Relaxed structures: BaSrCu2S2F2

One point defect at a time was put into BaSrCu2S2F2: F vacancy; S vacancy (site 2 of 2); Cu vacancy. The perfect cell has 32 atoms. Its lattice was held, and the atoms relaxed.

BaSrCu2S2F2 (P4mm), relaxed in PBEsol (GPAW):
{"group": "P4mm", "cell": {"a": 3.98, "c": 8.786}, "sites": [["Ba", "1a", 0, 0, 0.9997], ["Cu", "2c", 0, 0.5, 0.3312], ["F", "2c", 0, 0.5, 0.8089], ["S", "1a", 0, 0, 0.4814], ["S", "1b", 0.5, 0.5, 0.1774], ["Sr", "1b", 0.5, 0.5, 0.6482]]}

A neutral F vacancy in BaSrCu2S2F2 (P4mm), 32-atom cell, spin-polarized, relaxed in r2SCAN (VASP):
{"group": "Imm2", "cell": {"a": 8.024, "b": 8.024, "c": 17.76}, "sites": [["Ba", "4d", 0, 0.2489, 0.0005], ["Ba", "4d", 0, 0.2495, 0.5011], ["Cu", "2a", 0, 0, 0.3343], ["Cu", "2a", 0, 0, 0.8349], ["Cu", "2b", 0, 0.5, 0.3349], ["Cu", "2b", 0, 0.5, 0.8345], ["Cu", "8e", 0.2484, 0.2495, 0.3345], ["F", "2a", 0, 0, 0.0953], ["F", "2a", 0, 0, 0.5952], ["F", "2b", 0, 0.5, 0.5952], ["F", "8e", 0.2483, 0.252, 0.0954], ["S", "4c", 0.249, 0.5, 0.4105], ["S", "4c", 0.2495, 0, 0.4106], ["S", "4d", 0, 0.2503, 0.7598], ["S", "4d", 0, 0.2509, 0.2583], ["Sr", "4c", 0.2469, 0, 0.6769], ["Sr", "4c", 0.2495, 0, 0.1755]]}

A neutral F vacancy in BaSrCu2S2F2 (P4mm), 32-atom cell, spin-polarized, relaxed in PBEsol (GPAW):
{"group": "Imm2", "cell": {"a": 7.961, "b": 7.961, "c": 17.572}, "sites": [["Ba", "4d", 0, 0.2479, 0.9987], ["Ba", "4d", 0, 0.2492, 0.5004], ["Cu", "2a", 0, 0, 0.3341], ["Cu", "2a", 0, 0, 0.8351], ["Cu", "2b", 0, 0.5, 0.3349], ["Cu", "2b", 0, 0.5, 0.8343], ["Cu", "8e", 0.2477, 0.2488, 0.3343], ["F", "2a", 0, 0, 0.0955], ["F", "2a", 0, 0, 0.596], ["F", "2b", 0, 0.5, 0.5956], ["F", "8e", 0.2469, 0.2536, 0.0958], ["S", "4c", 0.2487, 0.5, 0.4108], ["S", "4c", 0.2496, 0, 0.4113], ["S", "4d", 0, 0.2502, 0.7598], ["S", "4d", 0, 0.2512, 0.2577], ["Sr", "4c", 0.246, 0, 0.6779], ["Sr", "4c", 0.2491, 0, 0.1756]]}

A neutral S vacancy (site 2 of 2) in BaSrCu2S2F2 (P4mm), 32-atom cell, relaxed in r2SCAN (VASP):
{"group": "I4mm", "cell": {"a": 8.024, "c": 17.76}, "sites": [["Ba", "8c", 0.2484, 0.2484, 0.2499], ["Cu", "8d", 0, 0.2148, 0.5872], ["Cu", "8d", 0, 0.2502, 0.0844], ["F", "8d", 0, 0.2483, 0.8434], ["F", "8d", 0, 0.2507, 0.3448], ["S", "2a", 0, 0, 0.162], ["S", "4b", 0, 0.5, 0.1585], ["S", "8c", 0.2498, 0.2498, 0.0109], ["Sr", "2a", 0, 0, 0.4255], ["Sr", "2a", 0, 0, 0.9259], ["Sr", "4b", 0, 0.5, 0.4264]]}

A neutral S vacancy (site 2 of 2) in BaSrCu2S2F2 (P4mm), 32-atom cell, relaxed in PBEsol (GPAW):
{"group": "I4mm", "cell": {"a": 7.961, "c": 17.572}, "sites": [["Ba", "8c", 0.2484, 0.2484, 0.249], ["Cu", "8d", 0, 0.2199, 0.587], ["Cu", "8d", 0, 0.2497, 0.0841], ["F", "8d", 0, 0.2483, 0.8437], ["F", "8d", 0, 0.2507, 0.3453], ["S", "2a", 0, 0, 0.1623], ["S", "4b", 0, 0.5, 0.1587], ["S", "8c", 0.2498, 0.2498, 0.5109], ["Sr", "2a", 0, 0, 0.4261], ["Sr", "2a", 0, 0, 0.9261], ["Sr", "4b", 0, 0.5, 0.4266]]}

A neutral Cu vacancy in BaSrCu2S2F2 (P4mm), 32-atom cell, spin-polarized, relaxed in r2SCAN (VASP):
{"group": "Imm2", "cell": {"a": 8.024, "b": 8.024, "c": 17.76}, "sites": [["Ba", "4d", 0, 0.2494, 0.0011], ["Ba", "4d", 0, 0.2519, 0.5006], ["Cu", "2a", 0, 0, 0.3338], ["Cu", "2a", 0, 0, 0.8358], ["Cu", "2b", 0, 0.5, 0.8346], ["Cu", "8e", 0.2403, 0.2595, 0.3347], ["F", "2a", 0, 0, 0.0938], ["F", "2a", 0, 0, 0.5954], ["F", "2b", 0, 0.5, 0.0956], ["F", "2b", 0, 0.5, 0.5953], ["F", "8e", 0.2495, 0.2493, 0.5952], ["S", "4c", 0.2448, 0, 0.9102], ["S", "4c", 0.2496, 0.5, 0.9088], ["S", "4d", 0, 0.2444, 0.2597], ["S", "4d", 0, 0.2508, 0.7617], ["Sr", "4c", 0.2471, 0, 0.1754], ["Sr", "4c", 0.2478, 0.5, 0.1766]]}

A neutral Cu vacancy in BaSrCu2S2F2 (P4mm), 32-atom cell, spin-polarized, relaxed in PBEsol (GPAW):
{"group": "Imm2", "cell": {"a": 7.961, "b": 7.961, "c": 17.572}, "sites": [["Ba", "4d", 0, 0.2492, 0.0001], ["Ba", "4d", 0, 0.252, 0.4997], ["Cu", "2a", 0, 0, 0.3338], ["Cu", "2a", 0, 0, 0.8356], ["Cu", "2b", 0, 0.5, 0.8345], ["Cu", "8e", 0.2425, 0.2577, 0.3345], ["F", "2a", 0, 0, 0.0941], ["F", "2a", 0, 0, 0.5957], ["F", "2b", 0, 0.5, 0.0959], ["F", "2b", 0, 0.5, 0.5957], ["F", "8e", 0.2496, 0.2494, 0.5955], ["S", "4c", 0.2457, 0, 0.9103], ["S", "4c", 0.2496, 0.5, 0.9094], ["S", "4d", 0, 0.2454, 0.26], ["S", "4d", 0, 0.2508, 0.7613], ["Sr", "4c", 0.2467, 0, 0.1757], ["Sr", "4c", 0.2477, 0.5, 0.1767]]}
